RhCu2Al6 (P2/m)

The starting structure is that of Al2Cu (P4/mmm), with 1/3 of the Cu replaced by Rh in one ordered arrangement.

VASP relaxed the cell in r2SCAN, with PBE PAW potentials (Al, Cu, Rh_pv), a 500 eV cutoff, Gaussian smearing of 0.1 eV. A copy was also relaxed with the machine-learned potential PET-OMAD-S.

Computing times, on virtual CPUs of a shared Intel Xeon server
Method | k-points | One run
r2SCAN (VASP) | 6×8×5 | not given
r2SCAN (GPAW) | 6×8×5 | 2.6 min on 8 CPUs
MS2 (VASP) | 6×8×5 | not given
PET-OMAD-S | n/a | under 1 s on 1 CPU
One run is the wall time to compute the 9-atom cell from scratch, at fixed geometry with those k-points, plus any analysis of its bands, orbitals and charges, which differs between methods.

A machine-learned potential finds that this structure, once disturbed, distorts and gains at least 45 meV per atom. The density of states is a broadened average over interpolated bands, and can be 20% or more from the value at the Fermi level itself.

Monoclinic, P2/m (No. 10), with a = 5.054 Å, b = 4.203 Å, c = 6.896 Å, β = 94.7°
Al 2m (0.162, 0, 0.667), 2n (0.227, 1/2, 0.130), 1h (1/2, 1/2, 1/2), 1d (1/2, 0, 0)
Cu 2m (0.332, 0, 0.339)
Rh 1a (0, 0, 0)

At 0 K, PET-OMAD-S finds it unstable, with imaginary vibration in a supercell of 72 atoms (down to 177i cm⁻¹).

Property | r2SCAN | PET-OMAD-S
Formation energy (eV/atom) | −0.293 | −0.266
Volume per atom (Å³) | 16.22 | 16.08
Bulk modulus (GPa) | n/a | 106
Density of states at E_F (states/eV per atom) | 0.30 | n/a

It has no band gap in r2SCAN.